Computed properties of CsRbSrH4 (Cmcm)

This crystal was derived from Cs2CaH4 (I4/mmm) by replacing 50% of the Cs by Rb in an ordered pattern, then replacing Ca by Sr.

VASP relaxed the cell in PBEsol, with PBE PAW potentials (H, Rb_sv, Sr_sv, Cs_sv), a 520 eV cutoff, Gaussian smearing of 0.02 eV. That geometry also served for the hybrid HSE06 (Quantum ESPRESSO). A copy was also relaxed with the machine-learned potential PET-OMat-S.

Computing times, on virtual CPUs of a shared Intel Xeon server
Method | k-points | One run
PBEsol (VASP) | 4×4×4 | not given
r2SCAN (GPAW) | 4×4×4 | 11 min on 8 CPUs
SCAN+rVV10 (VASP) | 4×4×4 | not given
r2SCAN0 (VASP) | 2×2×2 | not given
HSE06 (Quantum ESPRESSO) | 2×2×2 | not given
PET-OMat-S | n/a | under 1 s on 1 CPU
One run is the wall time to compute the 14-atom cell from scratch, at fixed geometry with those k-points, plus any analysis of its bands, orbitals and charges, which differs between methods.

Property | Method and value
Band gap (eV) | PBEsol gives 2.70, HSE06 gives 3.87
Formation energy (eV/atom) | PBEsol gives −0.317, PET-OMat-S gives −0.313
Volume per atom (Å³) | PBEsol gives 24.26, PET-OMat-S gives 25.57
Bulk modulus (GPa) | PET-OMat-S gives 15

In PBEsol the gap is direct; the valence edge is mainly H s. r2SCAN0 typically makes a semiconductor's gap 0.7 eV too wide. The hybrid r2SCAN0 in the program VASP disagrees on the band gap, giving 4.89 eV.

At 0 K, PBEsol finds it unstable, with imaginary vibration at the zone centre (down to 102i cm⁻¹).

The crystal is orthorhombic (Cmcm). Its primitive cell in extended XYZ format, in Å:
14
Lattice="4.7299 4.7299 0 4.7316 -4.7316 0 -2.365 -2.365 -7.5893" pbc="T T T"
H 4.73 2.365 0
H 4.731 -2.366 0
H 7.096 -0.001 0
H 2.365 0 0
H 2.365 2.365 -5.089
H 2.366 -2.366 -5.192
H 4.731 -0.001 -2.5
H 0 0 -2.397
Sr 2.365 2.365 -7.557
Sr 4.731 -0.001 -0.032
Rb 2.365 2.365 -2.249
Rb 4.731 -0.001 -5.341
Cs 2.366 -2.366 -2.249
Cs 0 0 -5.34